Relaxed structures: Ta8Cr

Films of Ta8Cr with (110) faces were cut to different thicknesses. Each has the bulk's composition, and bare surfaces. The in-plane lattice was held at the bulk's, and all atoms relaxed.

Ta8Cr (I4/mmm), relaxed in r2SCAN+rVV10:
{"group": "I4/mmm", "cell": {"a": 9.77, "c": 3.241}, "sites": [["Cr", "2a", 0, 0, 0], ["Ta", "8h", 0.1592, 0.1592, 0.5], ["Ta", "8i", 0, 0.3331, 0]]}

The (110) surface of Ta8Cr (I4/mmm), 6.9 Å film, relaxed in r2SCAN:
9
Lattice="3.2501 0 0 -1.6251 6.9305 0 0 0 17.5754" pbc="T T F"
Ta 1.625 2.335 6.519
Ta 0 4.595 6.519
Ta 0 0 6.729
Cr 1.625 0 8.788
Ta 0 2.257 8.788
Ta 1.625 4.673 8.788
Ta 0 0 10.846
Ta 1.625 2.335 11.056
Ta 0 4.595 11.056

The (110) surface of Ta8Cr (I4/mmm), 6.9 Å film, relaxed in PBEsol:
9
Lattice="3.2308 0 0 -1.6154 6.8775 0 0 0 17.5754" pbc="T T F"
Ta 1.615 2.311 6.538
Ta 0 4.566 6.538
Ta 0 0 6.724
Cr 1.615 0 8.788
Ta 0 2.238 8.788
Ta 1.615 4.639 8.788
Ta 0 0 10.852
Ta 1.615 2.311 11.037
Ta 0 4.566 11.037

The (110) surface of Ta8Cr (I4/mmm), 6.9 Å film, relaxed in r2SCAN+rVV10:
9
Lattice="3.2412 0 0 -1.6206 6.9087 0 0 0 17.5754" pbc="T T F"
Ta 1.621 2.327 6.521
Ta 0 4.582 6.521
Ta 0 0 6.726
Cr 1.621 0 8.788
Ta 0 2.249 8.788
Ta 1.621 4.66 8.788
Ta 0 0 10.849
Ta 1.621 2.327 11.054
Ta 0 4.582 11.054

The (110) surface of Ta8Cr (I4/mmm), 13.8 Å film, relaxed in r2SCAN:
18
Lattice="3.2501 0 0 -1.6251 6.9305 0 0 0 24.4525" pbc="T T F"
Ta 1.625 2.338 6.508
Ta 0 4.592 6.508
Ta 0 0 6.743
Cr 1.625 0 8.786
Ta 0 2.24 8.753
Ta 1.625 4.691 8.753
Ta 0 0 10.965
Ta 1.625 2.312 11.071
Ta 0 4.619 11.071
Ta 0 2.312 13.381
Ta 1.625 4.619 13.381
Ta 1.625 0 13.487
Cr 0 0 15.667
Ta 1.625 2.24 15.7
Ta 0 4.691 15.7
Ta 1.625 0 17.71
Ta 0 2.338 17.944
Ta 1.625 4.592 17.944

The (110) surface of Ta8Cr (I4/mmm), 13.8 Å film, relaxed in PBEsol:
18
Lattice="3.2308 0 0 -1.6154 6.8775 0 0 0 24.4525" pbc="T T F"
Ta 1.615 2.315 6.557
Ta 0 4.562 6.557
Ta 0 0 6.764
Cr 1.615 0 8.804
Ta 0 2.225 8.783
Ta 1.615 4.652 8.783
Ta 0 0 10.984
Ta 1.615 2.289 11.079
Ta 0 4.588 11.079
Ta 0 2.289 13.373
Ta 1.615 4.588 13.373
Ta 1.615 0 13.469
Cr 0 0 15.648
Ta 1.615 2.225 15.67
Ta 0 4.652 15.67
Ta 1.615 0 17.689
Ta 0 2.315 17.895
Ta 1.615 4.562 17.895

The (110) surface of Ta8Cr (I4/mmm), 13.8 Å film, relaxed in r2SCAN+rVV10:
18
Lattice="3.2412 0 0 -1.6206 6.9087 0 0 0 24.4525" pbc="T T F"
Ta 1.621 2.329 6.52
Ta 0 4.58 6.52
Ta 0 0 6.748
Cr 1.621 0 8.796
Ta 0 2.231 8.764
Ta 1.621 4.677 8.764
Ta 0 0 10.97
Ta 1.621 2.305 11.075
Ta 0 4.604 11.075
Ta 0 2.305 13.378
Ta 1.621 4.604 13.378
Ta 1.621 0 13.483
Cr 0 0 15.657
Ta 1.621 2.231 15.689
Ta 0 4.677 15.689
Ta 1.621 0 17.705
Ta 0 2.329 17.933
Ta 1.621 4.58 17.933

The (110) surface of Ta8Cr (I4/mmm), 20.6 Å film, relaxed in r2SCAN:
27
Lattice="3.2501 0 0 -1.6251 6.9305 0 0 0 31.3296" pbc="T T F"
Ta 1.625 2.338 6.482
Ta 0 4.592 6.482
Ta 0 0 6.715
Ta 0 2.241 8.726
Ta 1.625 4.69 8.726
Cr 1.625 0 8.756
Ta 0 0 10.941
Ta 1.625 2.312 11.04
Ta 0 4.619 11.04
Ta 0 2.309 13.353
Ta 1.625 4.621 13.353
Ta 1.625 0 13.456
Cr 0 0 15.665
Ta 1.625 2.201 15.665
Ta 0 4.729 15.665
Ta 1.625 0 17.874
Ta 0 2.309 17.977
Ta 1.625 4.621 17.977
Ta 1.625 2.312 20.29
Ta 0 4.619 20.29
Ta 0 0 20.388
Cr 1.625 0 22.574
Ta 0 2.241 22.604
Ta 1.625 4.69 22.604
Ta 0 0 24.614
Ta 1.625 2.338 24.848
Ta 0 4.592 24.848

The (110) surface of Ta8Cr (I4/mmm), 20.6 Å film, relaxed in PBEsol:
27
Lattice="3.2308 0 0 -1.6154 6.8775 0 0 0 31.3296" pbc="T T F"
Ta 1.615 2.315 6.56
Ta 0 4.563 6.56
Ta 0 0 6.76
Cr 1.615 0 8.8
Ta 0 2.225 8.783
Ta 1.615 4.653 8.783
Ta 0 0 10.985
Ta 1.615 2.29 11.077
Ta 0 4.588 11.077
Ta 0 2.288 13.375
Ta 1.615 4.589 13.375
Ta 1.615 0 13.465
Cr 0 0 15.665
Ta 1.615 2.193 15.665
Ta 0 4.684 15.665
Ta 1.615 0 17.865
Ta 0 2.288 17.955
Ta 1.615 4.589 17.955
Ta 0 0 20.345
Ta 1.615 2.29 20.253
Ta 0 4.588 20.253
Cr 1.615 0 22.53
Ta 0 2.225 22.547
Ta 1.615 4.653 22.547
Ta 0 0 24.57
Ta 1.615 2.315 24.77
Ta 0 4.563 24.77

The (110) surface of Ta8Cr (I4/mmm), 20.6 Å film, relaxed in r2SCAN+rVV10:
27
Lattice="3.2412 0 0 -1.6206 6.9087 0 0 0 31.3296" pbc="T T F"
Ta 1.621 2.329 6.505
Ta 0 4.58 6.505
Ta 0 0 6.733
Ta 0 2.233 8.748
Ta 1.621 4.676 8.748
Cr 1.621 0 8.778
Ta 0 0 10.957
Ta 1.621 2.305 11.055
Ta 0 4.604 11.055
Ta 0 2.302 13.36
Ta 1.621 4.607 13.36
Ta 1.621 0 13.461
Cr 0 0 15.665
Ta 1.621 2.196 15.665
Ta 0 4.713 15.665
Ta 1.621 0 17.868
Ta 0 2.302 17.97
Ta 1.621 4.607 17.97
Ta 1.621 2.305 20.275
Ta 0 4.604 20.275
Ta 0 0 20.373
Cr 1.621 0 22.552
Ta 0 2.233 22.581
Ta 1.621 4.676 22.581
Ta 0 0 24.597
Ta 1.621 2.329 24.825
Ta 0 4.58 24.825
